Computed properties of La2ScTiO6 (Pm)

This crystal was derived from LaYO3 (P21/m; itself made from La2O3 by substitution) by replacing Y by Lu, then replacing 50% of the Lu by Sc in an ordered pattern, then replacing Lu by Ti.

VASP relaxed the cell in PBEsol, with PBE PAW potentials (O, Sc_sv, Ti_sv, La), a 520 eV cutoff, Gaussian smearing of 0.1 eV. A copy was also relaxed with the machine-learned potential PET-OMat-S.

Computing times, on virtual CPUs of a shared server
Method | k-points | One run
PBEsol (VASP) | 5×8×5 | 3.3 min on 8 CPUs
r2SCAN (VASP) | 5×8×5 | 11 min on 8 CPUs
PET-OMat-S | n/a | under 1 s on 1 CPU
One run is the wall time to compute the 10-atom cell from scratch, at fixed geometry with those k-points, plus any analysis of its bands, orbitals and charges, which differs between methods.

The spins were started parallel, and another order may lie lower.

The crystal is monoclinic, Pm (No. 6), with a = 6.102 Å, b = 3.912 Å, c = 6.770 Å, β = 109.2°. Its sites are O 1b (0.685, 1/2, 0.654), 1a (0.337, 0, 0.356), 1a (0.661, 0, 0.119), 1a (0.056, 0, 0.633), 1b (0.936, 1/2, 0.376), 1b (0.319, 1/2, 0.866); Sc 1a (0.997, 0, 0.315); Ti 1b (0.006, 1/2, 0.684); La 1b (0.504, 1/2, 0.243), 1a (0.500, 0, 0.753).

Band gap (eV): PBEsol gives 0.02
Formation energy (eV/atom): PBEsol gives −3.383
Spin moment per atom (μB): PBEsol gives 0.10
Volume per atom (Å³): PBEsol gives 15.26, PET-OMat-S gives 15.86
Bulk modulus (GPa): PET-OMat-S gives 91

The PBEsol gap is so narrow that the bands may be crossed or inverted.

At 0 K, PET-OMat-S finds it unstable, with imaginary vibration in a supercell of 80 atoms (down to 105i cm⁻¹).